Relaxed structures: AuAl

In AuAl, every Al atom was replaced by Zn, Ga, In or Tl. Each began in the structure of AuAl, and the atoms and the lattice relaxed within its symmetry.

AuAl (P21/m), relaxed in OFR2 (VASP):
{"group": "P2_1/m", "cell": {"a": 6.336, "b": 3.331, "c": 6.406, "beta": 92.75}, "sites": [["Al", "2e", 0.0462, 0.75, 0.8202], ["Al", "2e", 0.4207, 0.75, 0.3188], ["Au", "2e", 0.1919, 0.25, 0.5239], ["Au", "2e", 0.3119, 0.25, 0.9946]]}

AuAl (P21/m), relaxed in r2SCAN+SOC (our DFT code):
{"group": "P2_1/m", "cell": {"a": 6.325, "b": 3.354, "c": 6.411, "beta": 92.97}, "sites": [["Al", "2e", 0.0462, 0.75, 0.821], ["Al", "2e", 0.4193, 0.75, 0.3192], ["Au", "2e", 0.1917, 0.25, 0.5239], ["Au", "2e", 0.3119, 0.25, 0.9927]]}

AuAl (P21/m), relaxed in HSE06 (our DFT code):
{"group": "P2_1/m", "cell": {"a": 6.365, "b": 3.354, "c": 6.414, "beta": 93.26}, "sites": [["Al", "2e", 0.0438, 0.75, 0.8217], ["Al", "2e", 0.4185, 0.75, 0.32], ["Au", "2e", 0.1906, 0.25, 0.5255], ["Au", "2e", 0.3134, 0.25, 0.9913]]}

AuAl (P21/m), relaxed in HISS (our DFT code):
{"group": "P2_1/m", "cell": {"a": 6.391, "b": 3.31, "c": 6.411, "beta": 93.28}, "sites": [["Al", "2e", 0.0415, 0.75, 0.8221], ["Al", "2e", 0.4204, 0.75, 0.3209], ["Au", "2e", 0.1903, 0.25, 0.5259], ["Au", "2e", 0.3135, 0.25, 0.9903]]}

AuAl (P21/m), relaxed in LDA (SIESTA):
{"group": "P2_1/m", "cell": {"a": 6.367, "b": 3.256, "c": 6.4, "beta": 92.67}, "sites": [["Al", "2e", 0.0437, 0.75, 0.8189], ["Al", "2e", 0.4228, 0.75, 0.3176], ["Au", "2e", 0.1915, 0.25, 0.5266], ["Au", "2e", 0.3127, 0.25, 0.996]]}

AuZn (P21/m), relaxed in r2SCAN (our DFT code):
{"group": "P2_1/m", "cell": {"a": 5.018, "b": 4.515, "c": 5.535, "beta": 90.01}, "sites": [["Au", "2e", 0.1223, 0.75, 0.3773], ["Au", "2e", 0.3778, 0.25, 0.8773], ["Zn", "2e", 0.0852, 0.75, 0.8752], ["Zn", "2e", 0.4148, 0.25, 0.3751]]}

AuZn (started in P21/m), relaxed in PBEsol (our DFT code):
{"group": "Pnma", "cell": {"a": 4.989, "b": 4.487, "c": 5.484}, "sites": [["Au", "4c", 0.1178, 0.25, 0.3754], ["Zn", "4c", 0.0858, 0.25, 0.8751]]}

AuZn (P21/m), relaxed in HSE06 (our DFT code):
{"group": "P2_1/m", "cell": {"a": 5.083, "b": 4.552, "c": 5.506, "beta": 90.0}, "sites": [["Au", "2e", 0.1144, 0.25, 0.3742], ["Au", "2e", 0.3855, 0.75, 0.8743], ["Zn", "2e", 0.0908, 0.25, 0.8764], ["Zn", "2e", 0.4091, 0.75, 0.3766]]}

AuZn (started in P21/m), relaxed in HISS (our DFT code):
{"group": "Pnma", "cell": {"a": 5.087, "b": 4.541, "c": 5.457}, "sites": [["Au", "4c", 0.1148, 0.25, 0.1267], ["Zn", "4c", 0.0908, 0.25, 0.624]]}

AuGa (Pnma), relaxed in r2SCAN (our DFT code):
{"group": "Pnma", "cell": {"a": 6.07, "b": 3.679, "c": 6.351}, "sites": [["Au", "4c", 0.0046, 0.25, 0.3117], ["Ga", "4c", 0.1783, 0.25, 0.9233]]}

AuGa (Pnma), relaxed in HSE06 (our DFT code) (doubtful: it relaxed to a cell whose proportions differ from the given one's by over 8%):
{"group": "Pnma", "cell": {"a": 6.304, "b": 3.522, "c": 6.404}, "sites": [["Au", "4c", 0.0068, 0.25, 0.1858], ["Ga", "4c", 0.1777, 0.25, 0.5693]]}

AuGa (started in Pnma), relaxed in HISS (our DFT code) (doubtful: it relaxed to a cell whose proportions differ from the given one's by over 8%):
{"group": "P2_1/m", "cell": {"a": 6.265, "b": 3.482, "c": 6.421, "beta": 90.01}, "sites": [["Au", "2e", 0.006, 0.75, 0.6855], ["Au", "2e", 0.4942, 0.25, 0.1854], ["Ga", "2e", 0.1762, 0.75, 0.0671], ["Ga", "2e", 0.3238, 0.25, 0.5669]]}

AuIn (P21/m), relaxed in r2SCAN (our DFT code):
{"group": "P2_1/m", "cell": {"a": 6.273, "b": 3.835, "c": 7.074, "beta": 90.01}, "sites": [["Au", "2e", 0.1762, 0.75, 0.4833], ["Au", "2e", 0.3238, 0.75, 0.9833], ["In", "2e", 0.0863, 0.25, 0.1841], ["In", "2e", 0.4137, 0.25, 0.6841]]}

AuIn (started in P21/m), relaxed in PBEsol (our DFT code) (doubtful: it relaxed to a cell whose proportions differ from the given one's by over 8%):
{"group": "Pnma", "cell": {"a": 7.02, "b": 3.803, "c": 6.213}, "sites": [["Au", "4c", 0.019, 0.25, 0.1729], ["In", "4c", 0.1819, 0.25, 0.5873]]}

AuIn (P21/m), relaxed in HSE06 (our DFT code):
{"group": "P2_1/m", "cell": {"a": 6.302, "b": 3.973, "c": 6.796, "beta": 90.07}, "sites": [["Au", "2e", 0.1736, 0.25, 0.5187], ["Au", "2e", 0.3267, 0.25, 0.0179], ["In", "2e", 0.0919, 0.75, 0.8212], ["In", "2e", 0.4073, 0.75, 0.3211]]}

AuIn (P21/m), relaxed in HISS (our DFT code):
{"group": "P2_1/m", "cell": {"a": 6.514, "b": 3.714, "c": 6.939, "beta": 90.02}, "sites": [["Au", "2e", 0.1745, 0.75, 0.4877], ["Au", "2e", 0.3255, 0.75, 0.9875], ["In", "2e", 0.077, 0.25, 0.1804], ["In", "2e", 0.4232, 0.25, 0.6804]]}

AuTl (Pnma), relaxed in PBEsol (our DFT code):
{"group": "Pnma", "cell": {"a": 7.892, "b": 3.996, "c": 5.797}, "sites": [["Au", "4c", 0.0654, 0.25, 0.8528], ["Tl", "4c", 0.1655, 0.25, 0.3718]]}

AuTl (Pnma), relaxed in OFR2 (VASP):
{"group": "Pnma", "cell": {"a": 8.026, "b": 3.99, "c": 5.796}, "sites": [["Au", "4c", 0.069, 0.25, 0.6464], ["Tl", "4c", 0.1647, 0.25, 0.1295]]}

AuTl (Pnma), relaxed in r2SCAN+SOC (our DFT code):
{"group": "Pnma", "cell": {"a": 8.128, "b": 3.983, "c": 5.793}, "sites": [["Au", "4c", 0.0723, 0.25, 0.644], ["Tl", "4c", 0.1632, 0.25, 0.1289]]}

AuTl (started in Pnma), relaxed in HSE06 (our DFT code):
{"group": "P2_1/m", "cell": {"a": 5.669, "b": 4.133, "c": 8.291, "beta": 90.08}, "sites": [["Au", "2e", 0.1414, 0.75, 0.4291], ["Au", "2e", 0.3588, 0.75, 0.929], ["Tl", "2e", 0.1291, 0.25, 0.1665], ["Tl", "2e", 0.371, 0.25, 0.6665]]}

AuTl (Pnma), relaxed in HISS (our DFT code) (doubtful: it relaxed to a cell whose proportions differ from the given one's by over 8%):
{"group": "Pnma", "cell": {"a": 8.555, "b": 3.98, "c": 5.62}, "sites": [["Au", "4c", 0.0751, 0.25, 0.8577], ["Tl", "4c", 0.1646, 0.25, 0.369]]}

AuGa (P21/m), held on the lattice of AuAl, relaxed in r2SCAN (our DFT code):
{"group": "P2_1/m", "cell": {"a": 6.375, "b": 3.332, "c": 6.44, "beta": 92.84}, "sites": [["Au", "2e", 0.1913, 0.25, 0.5181], ["Au", "2e", 0.3126, 0.25, 0.9977], ["Ga", "2e", 0.0505, 0.75, 0.8195], ["Ga", "2e", 0.4259, 0.75, 0.3176]]}

AuGa (P21/m), held on the lattice of AuAl, relaxed in PBEsol (our DFT code):
{"group": "P2_1/m", "cell": {"a": 6.36, "b": 3.291, "c": 6.447, "beta": 93.11}, "sites": [["Au", "2e", 0.1903, 0.25, 0.5228], ["Au", "2e", 0.3142, 0.25, 0.9966], ["Ga", "2e", 0.0461, 0.75, 0.8193], ["Ga", "2e", 0.4239, 0.75, 0.3176]]}

AuGa (P21/m), held on the lattice of AuAl, relaxed in HSE06 (our DFT code):
{"group": "P2_1/m", "cell": {"a": 6.367, "b": 3.35, "c": 6.416, "beta": 93.31}, "sites": [["Au", "2e", 0.1887, 0.25, 0.5223], ["Au", "2e", 0.3159, 0.25, 0.9935], ["Ga", "2e", 0.0465, 0.75, 0.8219], ["Ga", "2e", 0.4221, 0.75, 0.3199]]}

AuGa (P21/m), held on the lattice of AuAl, relaxed in HISS (our DFT code):
{"group": "P2_1/m", "cell": {"a": 6.385, "b": 3.316, "c": 6.407, "beta": 93.3}, "sites": [["Au", "2e", 0.1885, 0.25, 0.5212], ["Au", "2e", 0.3156, 0.25, 0.9925], ["Ga", "2e", 0.0448, 0.75, 0.8227], ["Ga", "2e", 0.4244, 0.75, 0.3209]]}
